Orthorhombic Mg5CdTe2SSe3 from first principles

Mg5CdTe2SSe3 was built from Pb5CdS3Se3 (Pmm2; itself made from PbS by substitution) by replacing Pb by Mg, then replacing 66.7% of the S by Te in an ordered pattern.

How was it computed?
HSE06: hybrid DFT (our DFT code), gave the structure
r2SCAN: meta-GGA DFT (our DFT code), relaxed for itself

Computing times, on virtual CPUs of a shared AMD EPYC server
Method | k-points | One run
HSE06 (our DFT code) | 7×5×2 | 83 s on 4 CPUs
HSE06 (VASP) | 5×4×2 | not given
r2SCAN (our DFT code) | 7×5×2 | 1.8 min on 1 CPU
revTPSS (VASP) | 7×5×2 | not given
HISS (our DFT code) | 4×3×1 | 98 s on 1 CPU
One run is the wall time to compute the 12-atom cell from scratch, at fixed geometry with those k-points, plus any analysis of its bands, orbitals and charges, which differs between methods. Semilocal runs correct the energies, forces and stresses of HSE06 (VASP) for a coarse k-mesh, and a single run's time leaves them out.

Spin-orbit coupling is left out of the properties listed below, though the crystal holds Te. The formation energy's elemental references include the S8 molecule.

Where are the atoms?
data_Mg5CdTe2SSe3
_symmetry_space_group_name_H-M 'Pmm2'
_symmetry_Int_Tables_number 25
_cell_length_a 3.959
_cell_length_b 5.649
_cell_length_c 11.955
_cell_angle_alpha 90
_cell_angle_beta 90
_cell_angle_gamma 90
loop_
_atom_site_label
_atom_site_fract_x
_atom_site_fract_y
_atom_site_fract_z
S1 0.5 0 0.8313
Te1 0 0.5 0.9944
Te2 0.5 0 0.5032
Se1 0 0.5 0.3425
Se2 0 0.5 0.6695
Se3 0.5 0 0.1621
Cd1 0.5 0.5 0.181
Mg1 0 0 0.9867
Mg2 0 0 0.3193
Mg3 0.5 0.5 0.5039
Mg4 0 0 0.6878
Mg5 0.5 0.5 0.8185

What does the calculation predict?
Property | Method and value
Band gap (eV) | HSE06 gives 0.61, r2SCAN gives 0.40
Formation energy (eV/atom) | HSE06 gives −1.119, r2SCAN gives −1.166
Volume per atom (Å³) | HSE06 gives 22.28, r2SCAN gives 22.41
Harmonic-mean electron mass (m_e) | r2SCAN gives 0.266

In HSE06 the gap is indirect; the valence edge is mainly Te p. vdW-DF2 typically makes a semiconductor's gap 1.0 eV too narrow. VdW-DF2 in the program VASP disagrees on the band gap, giving 0.00 eV. PBEsol in our DFT code disagrees on the band gap, giving 0.00 eV. Local-orbital LDA in the program CP2K has no result, as its relaxation didn't settle in 14 steps.

What is known of its stability?
At 0 K, PBEsol in our DFT code finds it unstable, with imaginary vibration at the zone centre (down to 45i cm⁻¹).